Relaxed structures: As2Se3

In As2Se3, one As atom in 12 (6-fold site) was replaced by Mn, Cu or Te. All runs used one cell of 30 atoms, in which the atoms and the lattice relaxed.

As2Se3 (C2/m), relaxed in LDA (VASP):
{"group": "C2/m", "cell": {"a": 13.072, "b": 3.725, "c": 9.163, "beta": 96.07}, "sites": [["As", "4i", 0.1137, 0, 0.4467], ["As", "4i", 0.1992, 0.5, 0.1394], ["Se", "4i", 0.0291, 0.5, 0.2872], ["Se", "4i", 0.1239, 0, 0.963], ["Se", "4i", 0.221, 0.5, 0.6585]]}

As2Se3 (C2/m), relaxed in vdW-DF3-opt2 (Quantum ESPRESSO):
{"group": "C2/m", "cell": {"a": 13.471, "b": 3.778, "c": 9.417, "beta": 95.81}, "sites": [["As", "4i", 0.1161, 0, 0.4422], ["As", "4i", 0.2007, 0.5, 0.1382], ["Se", "4i", 0.0318, 0.5, 0.2884], ["Se", "4i", 0.1263, 0, 0.9642], ["Se", "4i", 0.2223, 0.5, 0.6607]]}

Mn substituting for As (6-fold site) in As2Se3 (C2/m), 1 in 12, spin-polarized, relaxed in r2SCAN+rVV10 (our DFT code):
30
Lattice="6.7785 5.6067 0.0041 -6.7785 5.6067 -0.0041 -0.8162 0 9.419" pbc="T T T"
Se -1.783 3.751 0.27
Se 5.011 5.607 0.312
Se -1.783 7.463 0.27
As -4.065 3.756 1.277
As 2.649 5.607 1.276
As -4.065 7.457 1.277
Se 0.204 1.863 2.736
Se 0.214 5.607 2.731
Se 0.204 9.351 2.736
Se 3.449 3.723 3.227
Se -3.321 5.607 3.162
Se 3.449 7.49 3.227
As 1.198 3.723 4.11
As -5.571 5.607 4.084
As 1.198 7.49 4.11
As -2.072 3.7 5.288
As 4.695 5.607 5.296
As -2.072 7.514 5.288
Se -4.251 3.769 6.291
Se 2.493 5.607 6.281
Se -4.251 7.445 6.291
Se -1.051 1.862 6.679
Se -1.051 9.352 6.679
Se -1.228 5.607 6.8
Mn -3.421 5.607 8.028
As 3.345 3.741 8.128
As 3.345 7.472 8.128
Se 0.982 3.749 9.117
Se -5.676 5.607 9.069
Se 0.982 7.464 9.117

Mn substituting for As (6-fold site) in As2Se3 (C2/m), 1 in 12, spin-polarized, relaxed in rVV10 (our DFT code):
30
Lattice="6.7384 5.7647 -0.107 -6.7384 5.7647 0.107 -0.9658 0 9.5892" pbc="T T T"
Se -1.742 3.886 0.299
Se 5.028 5.765 0.263
Se -1.742 7.643 0.299
As 2.583 5.765 1.244
As -4.086 3.862 1.348
As -4.086 7.667 1.348
Se 0.105 1.918 2.727
Se 0.121 5.765 2.744
Se 0.105 9.612 2.727
Se 3.42 3.814 3.249
Se 3.42 7.715 3.249
Se -3.319 5.765 3.29
As 1.109 3.819 4.163
As -5.631 5.765 4.228
As 1.109 7.711 4.163
As 4.598 5.765 5.31
As -2.119 3.815 5.432
As -2.119 7.714 5.432
Se 2.332 5.765 6.308
Se -4.359 3.895 6.455
Se -4.359 7.635 6.455
Se -1.098 1.911 6.855
Se -1.098 9.618 6.855
Se -1.303 5.765 7.019
As 3.218 3.846 8.22
Mn -3.53 5.765 8.223
As 3.218 7.684 8.22
Se 0.774 3.858 9.229
Se 0.774 7.672 9.229
Se -5.808 5.765 9.255

Cu substituting for As (6-fold site) in As2Se3 (C2/m), 1 in 12, relaxed in r2SCAN+rVV10 (our DFT code):
30
Lattice="6.7561 5.5659 0.0094 -6.7561 5.5659 -0.0094 -0.8035 0 9.4212" pbc="T T T"
Se -1.775 3.696 0.285
Se 5.006 5.566 0.288
Se -1.775 7.436 0.285
As -4.06 3.731 1.263
As 2.596 5.566 1.295
As -4.06 7.401 1.263
Se 0.231 5.566 2.702
Se 0.196 1.843 2.751
Se 0.196 9.289 2.751
Se -3.292 5.566 3.113
Se 3.446 3.703 3.22
Se 3.446 7.429 3.22
As 1.203 3.678 4.132
As -5.527 5.566 4.093
As 1.203 7.454 4.132
As -2.043 3.688 5.301
As 4.691 5.566 5.309
As -2.043 7.444 5.301
Se -4.242 3.74 6.232
Se -4.242 7.392 6.232
Se 2.487 5.566 6.281
Se -1.035 1.853 6.706
Se -1.035 9.279 6.706
Se -1.292 5.566 6.865
As 3.342 3.704 8.145
Cu -3.378 5.566 8.058
As 3.342 7.428 8.145
Se -5.57 5.566 9.027
Se 0.966 3.727 9.107
Se 0.966 7.405 9.107

Cu substituting for As (6-fold site) in As2Se3 (C2/m), 1 in 12, relaxed in rVV10 (our DFT code):
30
Lattice="6.6577 5.7665 -0.151 -6.6577 5.7665 0.151 -1.0157 0 9.6281" pbc="T T T"
Se 5.014 5.766 0.205
Se -1.709 3.836 0.349
Se -1.709 7.697 0.349
As 2.444 5.766 1.27
As -4.062 3.855 1.378
As -4.062 7.678 1.378
Se 0.068 1.91 2.739
Se 0.119 5.766 2.676
Se 0.068 9.623 2.739
Se 3.378 3.827 3.23
Se 3.378 7.706 3.23
Se -3.257 5.766 3.286
As 1.083 3.784 4.183
As 1.083 7.749 4.183
As -5.548 5.766 4.289
As 4.508 5.766 5.321
As -2.121 3.825 5.474
As -2.121 7.708 5.474
Se 2.238 5.766 6.305
Se -4.391 3.86 6.394
Se -4.391 7.673 6.394
Se -1.111 1.913 6.917
Se -1.111 9.62 6.917
Se -1.404 5.766 7.102
As 3.138 3.867 8.266
Cu -3.506 5.766 8.326
As 3.138 7.666 8.266
Se 0.672 3.865 9.245
Se 0.672 7.668 9.245
Se -5.732 5.766 9.294

Te substituting for As (6-fold site) in As2Se3 (C2/m), 1 in 12, relaxed in r2SCAN+rVV10 (our DFT code):
30
Lattice="6.8434 5.7274 0.0331 -6.8434 5.7274 -0.0331 -0.7827 0 9.5245" pbc="T T T"
Se 5.011 5.727 0.318
Se -1.807 3.72 0.379
Se -1.807 7.735 0.379
As 2.641 5.727 1.302
As -4.149 3.768 1.36
As -4.149 7.687 1.36
Se 0.224 5.727 2.699
Se 0.239 1.894 2.759
Se 0.239 9.561 2.759
Se -3.391 5.727 3.134
Se 3.421 3.824 3.168
Se 3.421 7.631 3.168
As 1.169 3.832 4.044
As 1.169 7.623 4.044
As -5.622 5.727 4.051
As -1.964 3.759 5.411
As -1.964 7.696 5.411
As 4.896 5.727 5.514
Se -4.224 3.759 6.288
Se -4.224 7.696 6.288
Se 2.639 5.727 6.398
Se -0.969 5.727 6.65
Se -0.995 1.909 6.775
Se -0.995 9.545 6.775
Te -3.476 5.727 8.208
As 3.362 3.874 8.251
As 3.362 7.581 8.251
Se 1.039 3.833 9.237
Se -5.874 5.727 9.249
Se 1.039 7.622 9.237

Te substituting for As (6-fold site) in As2Se3 (C2/m), 1 in 12, relaxed in rVV10 (our DFT code):
30
Lattice="6.7704 5.8658 -0.1382 -6.7704 5.8658 0.1382 -1.0134 0 9.6742" pbc="T T T"
Se 5.018 5.866 0.224
Se -1.735 3.809 0.446
Se -1.735 7.923 0.446
As 2.547 5.866 1.254
As -4.189 3.867 1.469
As -4.189 7.865 1.469
Se 0.117 5.866 2.707
Se 0.128 1.951 2.757
Se 0.128 9.78 2.757
Se 3.385 3.921 3.184
Se 3.385 7.811 3.184
Se -3.366 5.866 3.323
As 1.081 3.925 4.128
As 1.081 7.807 4.128
As -5.645 5.866 4.301
As 4.686 5.866 5.414
As -2.096 3.86 5.477
As -2.096 7.872 5.477
Se 2.376 5.866 6.349
Se -4.409 3.858 6.425
Se -4.409 7.874 6.425
Se -1.079 5.866 6.815
Se -1.115 1.955 6.921
Se -1.115 9.776 6.921
As 3.153 3.962 8.286
As 3.153 7.769 8.286
Te -3.603 5.866 8.403
Se 0.73 3.921 9.311
Se 0.73 7.811 9.311
Se -6.118 5.866 9.517

Te substituting for As (6-fold site) in As2Se3 (C2/m), 1 in 12, relaxed in LDA (VASP):
30
Lattice="6.4964 5.65 -0.1397 -6.4964 5.65 0.1397 -0.9818 0 9.1948" pbc="T T T"
Se 4.869 5.65 0.215
Se -1.621 3.655 0.45
Se -1.621 7.645 0.45
As 2.42 5.65 1.217
As -4.081 3.731 1.418
As -4.081 7.569 1.418
Se 0.096 1.882 2.638
Se 0.089 5.65 2.577
Se 0.096 9.418 2.638
Se 3.29 3.791 3.065
Se 3.29 7.509 3.065
Se -3.187 5.65 3.215
As 1.008 3.789 4.057
As 1.008 7.511 4.057
As -5.434 5.65 4.244
As 4.504 5.65 4.995
As -1.994 3.728 5.054
As -1.994 7.572 5.054
Se 2.222 5.65 5.983
Se -4.277 3.717 6.067
Se -4.277 7.583 6.067
Se -0.998 5.65 6.447
Se -1.064 1.882 6.564
Se -1.064 9.418 6.564
As 3.068 3.809 7.835
As 3.068 7.491 7.835
Te -3.409 5.65 7.983
Se 0.65 3.771 8.836
Se 0.65 7.529 8.836
Se -5.951 5.65 9.08

Te substituting for As (6-fold site) in As2Se3 (C2/m), 1 in 12, relaxed in vdW-DF3-opt2 (Quantum ESPRESSO):
30
Lattice="6.6959 5.7355 -0.1122 -6.6959 5.7355 0.1122 -0.9676 0 9.4408" pbc="T T T"
Se 4.991 5.736 0.23
Se -1.701 3.723 0.43
Se -1.701 7.748 0.43
As 2.52 5.736 1.255
As -4.18 3.791 1.423
As -4.18 7.68 1.423
Se 0.149 1.912 2.728
Se 0.148 5.736 2.669
Se 0.149 9.559 2.728
Se 3.389 3.842 3.149
Se 3.389 7.629 3.149
Se -3.292 5.736 3.266
As 1.096 3.843 4.14
As 1.096 7.628 4.14
As -5.546 5.736 4.296
As -2.068 3.776 5.216
As 4.621 5.736 5.19
As -2.068 7.695 5.216
Se -4.36 3.776 6.238
Se 2.336 5.736 6.186
Se -4.36 7.695 6.238
Se -1.048 5.736 6.601
Se -1.103 1.911 6.718
Se -1.103 9.56 6.718
As 3.183 3.866 8.081
As 3.183 7.605 8.081
Te -3.492 5.736 8.173
Se 0.744 3.829 9.099
Se 0.744 7.642 9.099
Se -6.049 5.736 9.304
